Relaxed structures: HfGe2

A uniaxial stress strained HfGe2 along [001]. Positive strain is tensile. The atoms and the rest of the lattice relaxed, so that the only stress is the imposed one.

HfGe2 (Cmcm), relaxed in PBEsol (VASP):
{"group": "Cmcm", "cell": {"a": 3.778, "b": 14.736, "c": 3.745}, "sites": [["Ge", "4c", 0, 0.2502, 0.25], ["Ge", "4c", 0, 0.4389, 0.75], ["Hf", "4c", 0, 0.1046, 0.75]]}

HfGe2 (Cmcm), -1% uniaxial strain along [001], relaxed in r2SCAN (VASP):
{"group": "Cmcm", "cell": {"a": 3.793, "b": 15.07, "c": 3.706}, "sites": [["Ge", "4c", 0, 0.2504, 0.25], ["Ge", "4c", 0, 0.441, 0.75], ["Hf", "4c", 0, 0.1067, 0.75]]}

HfGe2 (Cmcm), -1% uniaxial strain along [001], relaxed in PBEsol (VASP):
{"group": "Cmcm", "cell": {"a": 3.792, "b": 14.784, "c": 3.708}, "sites": [["Ge", "4c", 0, 0.2504, 0.25], ["Ge", "4c", 0, 0.4391, 0.75], ["Hf", "4c", 0, 0.1048, 0.75]]}

HfGe2 (Cmcm), +1% uniaxial strain along [001], relaxed in r2SCAN (VASP):
{"group": "Cmcm", "cell": {"a": 3.77, "b": 14.974, "c": 3.781}, "sites": [["Ge", "4c", 0, 0.25, 0.25], ["Ge", "4c", 0, 0.4407, 0.75], ["Hf", "4c", 0, 0.1062, 0.75]]}

HfGe2 (Cmcm), +1% uniaxial strain along [001], relaxed in PBEsol (VASP):
{"group": "Cmcm", "cell": {"a": 3.766, "b": 14.687, "c": 3.782}, "sites": [["Ge", "4c", 0, 0.25, 0.75], ["Ge", "4c", 0, 0.4388, 0.25], ["Hf", "4c", 0, 0.1043, 0.25]]}

HfGe2 (Cmcm), +2% uniaxial strain along [001], relaxed in r2SCAN (VASP):
{"group": "Cmcm", "cell": {"a": 3.76, "b": 14.921, "c": 3.818}, "sites": [["Ge", "4c", 0, 0.2499, 0.75], ["Ge", "4c", 0, 0.4405, 0.25], ["Hf", "4c", 0, 0.106, 0.25]]}

HfGe2 (Cmcm), +2% uniaxial strain along [001], relaxed in PBEsol (VASP):
{"group": "Cmcm", "cell": {"a": 3.755, "b": 14.639, "c": 3.82}, "sites": [["Ge", "4c", 0, 0.2498, 0.75], ["Ge", "4c", 0, 0.4387, 0.25], ["Hf", "4c", 0, 0.1041, 0.25]]}

HfGe2 (Cmcm), +2% uniaxial strain along [001], other dimensions held, relaxed in r2SCAN (VASP):
{"group": "Cmcm", "cell": {"a": 3.781, "b": 15.025, "c": 3.818}, "sites": [["Ge", "4c", 0, 0.25, 0.75], ["Ge", "4c", 0, 0.4407, 0.25], ["Hf", "4c", 0, 0.1063, 0.25]]}

HfGe2 (Cmcm), +2% uniaxial strain along [001], other dimensions held, relaxed in PBEsol (VASP):
{"group": "Cmcm", "cell": {"a": 3.779, "b": 14.736, "c": 3.82}, "sites": [["Ge", "4c", 0, 0.2499, 0.75], ["Ge", "4c", 0, 0.4388, 0.25], ["Hf", "4c", 0, 0.1043, 0.25]]}
